Relaxed structures: Sn3GeO8

In Sn3GeO8, one Sn atom in 6 (site 2 of 3) was replaced by Al or Bi. All runs used one cell of 24 atoms, in which the atoms and the lattice relaxed.

Al substituting for Sn (site 2 of 3) in Sn3GeO8 (Pmmm), 1 in 6, relaxed in r2SCAN (VASP):
{"group": "Cmmm", "cell": {"a": 6.16, "b": 13.326, "c": 6.519}, "sites": [["Al", "2a", 0, 0, 0], ["Ge", "4e", 0.25, 0.25, 0], ["O", "4i", 0, 0.156, 0], ["O", "4i", 0, 0.3406, 0], ["O", "4j", 0, 0.1003, 0.5], ["O", "4j", 0, 0.4021, 0.5], ["O", "8m", 0.25, 0.25, 0.2909], ["O", "8o", 0.2335, 0, 0.1881], ["Sn", "2b", 0, 0.5, 0], ["Sn", "4h", 0.2468, 0, 0.5], ["Sn", "4j", 0, 0.2506, 0.5]]}

Al substituting for Sn (site 2 of 3) in Sn3GeO8 (Pmmm), 1 in 6, relaxed in PBE (VASP):
{"group": "Cmmm", "cell": {"a": 6.229, "b": 13.516, "c": 6.605}, "sites": [["Al", "2b", 0, 0.5, 0], ["Ge", "4e", 0.25, 0.25, 0], ["O", "4i", 0, 0.1595, 0], ["O", "4i", 0, 0.3435, 0], ["O", "4j", 0, 0.0976, 0.5], ["O", "4j", 0, 0.4, 0.5], ["O", "8m", 0.25, 0.25, 0.2922], ["O", "8o", 0.2329, 0.5, 0.1874], ["Sn", "2a", 0, 0, 0], ["Sn", "4h", 0.2468, 0.5, 0.5], ["Sn", "4j", 0, 0.2493, 0.5]]}

Bi substituting for Sn (site 2 of 3) in Sn3GeO8 (Pmmm), 1 in 6, relaxed in r2SCAN (VASP):
{"group": "Cmmm", "cell": {"a": 6.357, "b": 13.456, "c": 6.664}, "sites": [["Bi", "2b", 0, 0.5, 0], ["Ge", "4e", 0.25, 0.25, 0], ["O", "4i", 0, 0.1579, 0], ["O", "4i", 0, 0.3357, 0], ["O", "4j", 0, 0.0988, 0.5], ["O", "4j", 0, 0.4032, 0.5], ["O", "8m", 0.25, 0.25, 0.2934], ["O", "8o", 0.237, 0, 0.2002], ["Sn", "2a", 0, 0, 0], ["Sn", "4h", 0.2473, 0, 0.5], ["Sn", "4j", 0, 0.2503, 0.5]]}

Bi substituting for Sn (site 2 of 3) in Sn3GeO8 (Pmmm), 1 in 6, relaxed in PBE (VASP):
{"group": "Cmmm", "cell": {"a": 6.432, "b": 13.637, "c": 6.759}, "sites": [["Bi", "2b", 0, 0.5, 0], ["Ge", "4e", 0.25, 0.25, 0], ["O", "4i", 0, 0.1583, 0], ["O", "4i", 0, 0.3361, 0], ["O", "4j", 0, 0.0983, 0.5], ["O", "4j", 0, 0.4036, 0.5], ["O", "8m", 0.25, 0.25, 0.2947], ["O", "8o", 0.238, 0, 0.1993], ["Sn", "2a", 0, 0, 0], ["Sn", "4h", 0.2475, 0, 0.5], ["Sn", "4j", 0, 0.2503, 0.5]]}
